Relaxed structures: YMn2Si2

In YMn2Si2, one Mn atom in 10 was replaced by Cr, Fe or Mo. All runs used one cell of 25 atoms, in which the atoms and the lattice relaxed.

YMn2Si2 (I4/mmm), spin-polarized, relaxed in PBEsol:
{"group": "I4/mmm", "cell": {"a": 3.843, "c": 10.236}, "sites": [["Mn", "4d", 0, 0.5, 0.25], ["Si", "4e", 0, 0, 0.3794], ["Y", "2a", 0, 0, 0]]}

YMn2Si2 (I4/mmm), spin-polarized, relaxed in r2SCAN (doubtful):
{"group": "I4/mmm", "cell": {"a": 3.882, "c": 10.486}, "sites": [["Mn", "4d", 0, 0.5, 0.25], ["Si", "4e", 0, 0, 0.382], ["Y", "2a", 0, 0, 0]]}

YMn2Si2 (I4/mmm), spin-polarized, relaxed in HSE06 (doubtful):
{"group": "I4/mmm", "cell": {"a": 4.048, "c": 10.899}, "sites": [["Mn", "4d", 0, 0.5, 0.25], ["Si", "4e", 0, 0, 0.3921], ["Y", "2a", 0, 0, 0]]}

Cr substituting for Mn in YMn2Si2 (I4/mmm), 1 in 10, spin-polarized, relaxed in PBEsol:
{"group": "I-4", "cell": {"a": 8.602, "c": 10.255}, "sites": [["Cr", "2c", 0, 0.5, 0.25], ["Mn", "2d", 0, 0.5, 0.75], ["Mn", "8g", 0.0993, 0.2006, 0.2505], ["Mn", "8g", 0.101, 0.1996, 0.7498], ["Si", "4e", 0, 0, 0.3793], ["Si", "8g", 0.0999, 0.7009, 0.8784], ["Si", "8g", 0.1003, 0.7009, 0.1187], ["Y", "2a", 0, 0, 0], ["Y", "8g", 0.0998, 0.7, 0.5011]]}

Cr substituting for Mn in YMn2Si2 (I4/mmm), 1 in 10, spin-polarized, relaxed in r2SCAN (doubtful):
{"group": "I-4", "cell": {"a": 8.717, "c": 10.492}, "sites": [["Cr", "2c", 0, 0.5, 0.25], ["Mn", "2d", 0, 0.5, 0.75], ["Mn", "8g", 0.1001, 0.2009, 0.7497], ["Mn", "8g", 0.101, 0.1966, 0.2499], ["Si", "4e", 0, 0, 0.3829], ["Si", "8g", 0.0991, 0.6992, 0.8825], ["Si", "8g", 0.1001, 0.7003, 0.1186], ["Y", "2a", 0, 0, 0], ["Y", "8g", 0.0999, 0.6996, 0.4992]]}

Fe substituting for Mn in YMn2Si2 (I4/mmm), 1 in 10, spin-polarized, relaxed in PBEsol:
{"group": "I-4", "cell": {"a": 8.581, "c": 10.231}, "sites": [["Fe", "2c", 0, 0.5, 0.25], ["Mn", "2d", 0, 0.5, 0.75], ["Mn", "8g", 0.0991, 0.2001, 0.7502], ["Mn", "8g", 0.1001, 0.2005, 0.2495], ["Si", "4e", 0, 0, 0.3795], ["Si", "8g", 0.0998, 0.6991, 0.1212], ["Si", "8g", 0.1002, 0.6991, 0.8801], ["Y", "2a", 0, 0, 0], ["Y", "8g", 0.1003, 0.7003, 0.5001]]}

Fe substituting for Mn in YMn2Si2 (I4/mmm), 1 in 10, spin-polarized, relaxed in r2SCAN (doubtful):
{"group": "I-4", "cell": {"a": 8.659, "c": 10.474}, "sites": [["Fe", "2c", 0, 0.5, 0.25], ["Mn", "2d", 0, 0.5, 0.75], ["Mn", "8g", 0.0998, 0.1998, 0.7502], ["Mn", "8g", 0.1, 0.2019, 0.2498], ["Si", "4e", 0, 0, 0.3818], ["Si", "8g", 0.0994, 0.6991, 0.1175], ["Si", "8g", 0.0999, 0.6995, 0.8824], ["Y", "2a", 0, 0, 0], ["Y", "8g", 0.1003, 0.7004, 0.5005]]}

Fe substituting for Mn in YMn2Si2 (I4/mmm), 1 in 10, spin-polarized, relaxed in HSE06 (doubtful):
{"group": "I-4", "cell": {"a": 9.011, "c": 10.873}, "sites": [["Fe", "2c", 0, 0.5, 0.25], ["Mn", "2d", 0, 0.5, 0.75], ["Mn", "8g", 0.0984, 0.206, 0.25], ["Mn", "8g", 0.0998, 0.1993, 0.7512], ["Si", "4e", 0, 0, 0.3913], ["Si", "8g", 0.0977, 0.6953, 0.1086], ["Si", "8g", 0.1012, 0.7013, 0.8925], ["Y", "2a", 0, 0, 0], ["Y", "8g", 0.1007, 0.7003, 0.5012]]}

Mo substituting for Mn in YMn2Si2 (I4/mmm), 1 in 10, spin-polarized, relaxed in PBEsol:
{"group": "I-4", "cell": {"a": 8.602, "c": 10.368}, "sites": [["Mn", "2d", 0, 0.5, 0.75], ["Mn", "8g", 0.0976, 0.2043, 0.2518], ["Mn", "8g", 0.1027, 0.1973, 0.7495], ["Mo", "2c", 0, 0.5, 0.25], ["Si", "4e", 0, 0, 0.3794], ["Si", "8g", 0.1001, 0.7029, 0.875], ["Si", "8g", 0.1026, 0.7072, 0.1108], ["Y", "2a", 0, 0, 0], ["Y", "8g", 0.0983, 0.6998, 0.5048]]}

Mo substituting for Mn in YMn2Si2 (I4/mmm), 1 in 10, spin-polarized, relaxed in r2SCAN (doubtful):
{"group": "I-4", "cell": {"a": 8.738, "c": 10.587}, "sites": [["Mn", "2d", 0, 0.5, 0.75], ["Mn", "8g", 0.1014, 0.198, 0.2509], ["Mn", "8g", 0.1029, 0.2003, 0.7491], ["Mo", "2c", 0, 0.5, 0.25], ["Si", "4e", 0, 0, 0.3838], ["Si", "8g", 0.0977, 0.6996, 0.8809], ["Si", "8g", 0.1007, 0.7035, 0.1124], ["Y", "2a", 0, 0, 0], ["Y", "8g", 0.099, 0.6993, 0.5021]]}

Mo substituting for Mn in YMn2Si2 (I4/mmm), 1 in 10, spin-polarized, relaxed in HSE06 (doubtful):
{"group": "I-4", "cell": {"a": 9.052, "c": 10.871}, "sites": [["Mn", "2d", 0, 0.5, 0.75], ["Mn", "8g", 0.1005, 0.2003, 0.2497], ["Mn", "8g", 0.1011, 0.1991, 0.7516], ["Mo", "2c", 0, 0.5, 0.25], ["Si", "4e", 0, 0, 0.3921], ["Si", "8g", 0.097, 0.6938, 0.1105], ["Si", "8g", 0.1, 0.7012, 0.8928], ["Y", "2a", 0, 0, 0], ["Y", "8g", 0.0999, 0.6999, 0.5008]]}
